Crystal record: Hf2CuAuZn8 (Immm)

This crystal was modelled from HfAuZn4 (P6/mmm) by replacing 50% of the Au by Cu in an ordered pattern.

How was it computed?
VASP relaxed the cell in r2SCAN, with PBE PAW potentials (Cu, Zn, Hf_pv, Au), a 500 eV cutoff, Gaussian smearing of 0.1 eV. A copy was also relaxed with the machine-learned potential PET-OMAD-S.

Computing times, on virtual CPUs of a shared AMD EPYC server
Method | k-points | One run
r2SCAN (VASP) | 8×8×8 | not given
r2SCAN (GPAW) | 8×8×8 | 23 min on 8 CPUs
PET-OMAD-S | n/a | under 1 s on 1 CPU
One run is the wall time to compute the 12-atom cell from scratch, at fixed geometry with those k-points, plus any analysis of its bands, orbitals and charges, which differs between methods.

The density of states is a broadened average over interpolated bands, and can be 20% or more from the value at the Fermi level itself.

Where are the atoms?
The crystal is orthorhombic, Immm (No. 71), with a = 4.267 Å, b = 7.408 Å, c = 11.638 Å. Its sites are Zn 8l (0, 0.336, 0.3802), 8l (0, 0.331, 0.1236); Hf 4i (0, 0, 0.2468); Cu 2a (0, 0, 0); Au 2c (0, 0, 1/2).

What does the calculation predict?
Method | Formation energy (eV/atom) | Volume per atom (Å³) | Bulk modulus (GPa) | Density of states within 0.4 eV of E_F (states/eV per atom)
r2SCAN | −0.189 | 15.33 | n/a | 0.34
PET-OMAD-S | −0.196 | 15.02 | 115 | n/a

It has no band gap in r2SCAN, and the states at the Fermi level are mainly Hf d and Zn p.

What is known of its stability?
At 0 K, PET-OMAD-S finds no imaginary vibration in a supercell of 24 atoms.